Relaxed structures: CuInO2

The amount of Sn in strained CuInO2 was varied, by putting it in place of one In atom in cells of 32 and 16 atoms. In each cell the atoms and the lattice normal to the strained plane relaxed.

CuInO2 (P63/mmc), under -3.6% of biaxial strain in the (0001) plane, relaxed in PBEsol:
{"group": "P6_3/mmc", "cell": {"a": 3.181, "c": 11.796}, "sites": [["Cu", "2c", "1/3", "2/3", 0.25], ["In", "2a", 0, 0, 0], ["O", "4f", "1/3", "2/3", 0.0953]]}

Sn substituting for In in CuInO2 (P63/mmc), under -3.6% of biaxial strain in the (0001) plane, 12.5% Sn, relaxed in PBEsol:
{"group": "P-3m1", "cell": {"a": 6.362, "c": 11.863}, "sites": [["Cu", "2d", "1/3", "2/3", 0.7499], ["Cu", "6i", 0.1593, 0.3187, 0.2508], ["In", "1b", 0, 0, 0.5], ["In", "3e", 0, 0.5, 0], ["In", "3f", 0, 0.5, 0.5], ["O", "2d", "1/3", "2/3", 0.5957], ["O", "2d", "1/3", "2/3", 0.9053], ["O", "6i", 0.1607, 0.3214, 0.0952], ["O", "6i", 0.1665, 0.3329, 0.4045], ["Sn", "1a", 0, 0, 0]]}

Sn substituting for In in CuInO2 (P63/mmc), under -3.6% of biaxial strain in the (0001) plane, 25% Sn, relaxed in PBEsol:
16
Lattice="-1.5904 -2.7546 0 3.1808 0 0 0 0 23.87" pbc="T T T"
Sn 0 0 0
O 1.59 -0.918 1.225
Cu 1.59 -0.918 3.065
O 1.59 -0.918 4.888
In 0 0 6.035
O 0 -1.836 7.151
Cu 0 -1.836 8.982
O 0 -1.836 10.807
In 0 0 11.935
O 1.59 -0.918 13.063
Cu 1.59 -0.918 14.888
O 1.59 -0.918 16.719
In 0 0 17.835
O 0 -1.836 18.982
Cu 0 -1.836 20.805
O 0 -1.836 22.645
